Relaxed structures: ZnS

In ZnS, every Zn atom was replaced by Mg or Cd. Each began in the structure of ZnS, and the atoms and the lattice relaxed within its symmetry.

ZnS (P63mc), relaxed in vdW-DF-cx (Quantum ESPRESSO):
{"group": "P6_3mc", "cell": {"a": 3.788, "c": 12.412}, "sites": [["S", "2a", 0, 0, 0.1872], ["S", "2b", "1/3", "2/3", 0.4375], ["Zn", "2a", 0, 0, 0.0002], ["Zn", "2b", "1/3", "2/3", 0.2501]]}

ZnS (P63mc), relaxed in rSCAN (VASP):
{"group": "P6_3mc", "cell": {"a": 3.807, "c": 12.45}, "sites": [["S", "2a", 0, 0, 0.1873], ["S", "2b", "1/3", "2/3", 0.4377], ["Zn", "2a", 0, 0, 0], ["Zn", "2b", "1/3", "2/3", 0.25]]}

MgS (P63mc), relaxed in rSCAN (VASP):
{"group": "P6_3mc", "cell": {"a": 4.003, "c": 12.968}, "sites": [["Mg", "2a", 0, 0, 0.499], ["Mg", "2b", "1/3", "2/3", 0.2498], ["S", "2a", 0, 0, 0.188], ["S", "2b", "1/3", "2/3", 0.4383]]}

CdS (P63mc), relaxed in vdW-DF-cx (Quantum ESPRESSO):
{"group": "P6_3mc", "cell": {"a": 4.133, "c": 13.485}, "sites": [["Cd", "2a", 0, 0, 0.4998], ["Cd", "2b", "1/3", "2/3", 0.25], ["S", "2a", 0, 0, 0.1875], ["S", "2b", "1/3", "2/3", 0.4377]]}
